Relaxed structures: InF3

One point defect at a time was put into InF3: F vacancy; O interstitial. The perfect cell has 32 atoms. Its lattice was held, and the atoms relaxed.

A neutral F vacancy in InF3 (R-3c), 32-atom cell, spin-polarized, relaxed in PBE (VASP):
{"group": "C2", "cell": {"a": 11.662, "b": 11.08, "c": 8.043, "beta": 94.05}, "sites": [["F", "2a", 0, 0.4321, 0], ["F", "2a", 0, 0.9462, 0], ["F", "2b", 0, 0.06, 0.5], ["F", "4c", 0.0941, 0.6528, 0.2018], ["F", "4c", 0.0942, 0.8474, 0.6943], ["F", "4c", 0.0964, 0.1574, 0.1946], ["F", "4c", 0.098, 0.3472, 0.677], ["F", "4c", 0.1508, 0.5951, 0.7998], ["F", "4c", 0.154, 0.9061, 0.3064], ["F", "4c", 0.154, 0.0981, 0.8064], ["F", "4c", 0.1569, 0.4042, 0.3166], ["F", "4c", 0.2415, 0.69, 0.5009], ["F", "4c", 0.2497, 0.3064, 0.9982], ["In", "4c", 0.0005, 0.0028, 0.2501], ["In", "4c", 0.0013, 0.4938, 0.2466], ["In", "4c", 0.2478, 0.7508, 0.7504], ["In", "4c", 0.2489, 0.7506, 0.2531]]}

A neutral O interstitial in InF3 (R-3c), 32-atom cell, relaxed in PBE (VASP):
33
Lattice="5.5398 3.1984 -4.8758 0 6.3968 4.8758 5.5398 -3.1984 4.8758" pbc="T T T"
In 8.237 1.642 -2.408
F 4.426 1.364 -1.199
F 7.522 3.198 -1.216
F 4.437 5.043 -1.235
In 5.487 0.014 0.013
In 8.253 4.744 -0.021
F 3.798 -0.239 1.243
F 9.368 -0.247 1.221
F 0.618 1.575 1.219
F 6.133 1.614 1.227
F 9.369 3.397 1.168
F 3.826 3.451 1.204
F 6.58 4.547 1.249
F 3.373 6.401 1.215
F 6.579 8.25 1.183
In 8.294 -1.587 2.432
In 11.05 3.181 2.424
In 5.494 3.202 2.456
F 7.652 0.009 3.647
F 4.384 1.815 3.597
F 4.855 4.825 3.642
F 1.644 6.668 3.619
F 4.384 -1.799 3.72
F 1.65 2.926 3.668
F 7.179 2.94 3.687
F 10.421 4.78 3.653
F 7.162 6.672 3.653
In 11.039 6.404 4.849
In 8.294 1.598 4.871
F 6.632 1.292 6.109
F 4.748 3.258 6.056
F 6.633 5.107 6.066
O 3.308 3.107 6.217
